Relaxed structures: Ba2CoB6O12

In Ba2CoB6O12, every Co atom was replaced by Ni, Cu or Cd. Each began in the structure of Ba2CoB6O12, and the atoms and the lattice relaxed within its symmetry.

Ba2CoB6O12 (R-3), spin-polarized, relaxed in PBEsol (Quantum ESPRESSO):
{"group": "R-3", "cell": {"a": 7.052, "c": 16.455}, "sites": [["B", "18f", 0.0559, 0.8306, 0.5891], ["Ba", "6c", 0, 0, 0.2102], ["Co", "3a", 0, 0, 0], ["O", "18f", 0.0002, 0.2355, 0.0795], ["O", "18f", 0.0531, 0.8361, 0.4106]]}

Ba2CdB6O12 (R-3), relaxed in PBEsol (Quantum ESPRESSO):
{"group": "R-3", "cell": {"a": 7.142, "c": 17.263}, "sites": [["B", "18f", 0.0473, 0.828, 0.5854], ["Ba", "6c", 0, 0, 0.208], ["Cd", "3a", 0, 0, 0], ["O", "18f", 0.004, 0.7538, 0.9138], ["O", "18f", 0.0453, 0.8329, 0.4128]]}

Ba2CdB6O12 (R-3), held on the lattice of Ba2CoB6O12, relaxed in PBEsol (Quantum ESPRESSO):
{"group": "R-3", "cell": {"a": 7.051, "c": 16.461}, "sites": [["B", "18f", 0.046, 0.8253, 0.586], ["Ba", "6c", 0, 0, 0.213], ["Cd", "3a", 0, 0, 0], ["O", "18f", 0.0091, 0.7561, 0.9127], ["O", "18f", 0.044, 0.83, 0.411]]}
